Crystal record: W2TiVSe8 (Cmm2)

This crystal was derived from W2TiVO8 (Cmm2; itself made from VO2 by substitution) by replacing O by Se.

How was it computed?
We optimised the atoms and lattice with plane-wave r2SCAN in VASP, keeping the symmetry. We then ran LDA (Quantum ESPRESSO) on the result. For comparison we relaxed it with PBEsol (VASP) and the machine-learned potential PET-OMAD-S.

Computing times, on virtual CPUs of a shared Intel Xeon server
Method | k-points | One run
r2SCAN (VASP) | 6×6×5 | not given
r2SCAN (GPAW) | 6×6×5 | 10 min on 8 CPUs
PBEsol (VASP) | 6×6×5 | not given
LDA (Quantum ESPRESSO) | 6×6×5 | not given
LAK (VASP) | 6×6×5 | not given
PET-OMAD-S | n/a | under 1 s on 1 CPU
One run is the wall time to compute the 12-atom cell from scratch, at fixed geometry with those k-points, plus any analysis of its bands, orbitals and charges, which differs between methods.

A machine-learned potential finds that this structure, once disturbed, distorts and gains at least 39 meV per atom. The density of states is a broadened average over interpolated bands, and can be 20% or more from the value at the Fermi level itself.

Where are the atoms?
{"space_group": "Cmm2 (No. 35)", "abc_angstrom": [8.671, 8.72, 6.913], "angles": [90, 90, 90], "sites": [["Se", "4d", 0.2981, 0, 0.0042], ["Se", "4e", 0, 0.2125, 0.2529], ["Se", "4d", 0.2882, 0, 0.5024], ["Se", "4e", 0, 0.1877, 0.745], ["Ti", "2b", 0, 0.5, 0.7365], ["V", "2a", 0, 0, 0.4614], ["W", "2a", 0, 0, 0.0265], ["W", "2b", 0, 0.5, 0.2667]]}

What does the calculation predict?
Property | r2SCAN | PBEsol | PET-OMAD-S | LDA
Formation energy (eV/atom) | −0.531 | −0.457 | n/a | n/a
Volume per atom (Å³) | 21.78 | 21.09 | 20.88 | n/a
Density of states within 0.4 eV of E_F (states/eV per atom) | 0.59 | 0.63 | n/a | 0.66

It has no band gap in r2SCAN, and the states at the Fermi level are mainly W d, Se p and V d.

What is known of its stability?
At 0 K, PET-OMAD-S finds almost no stiffness against one strain.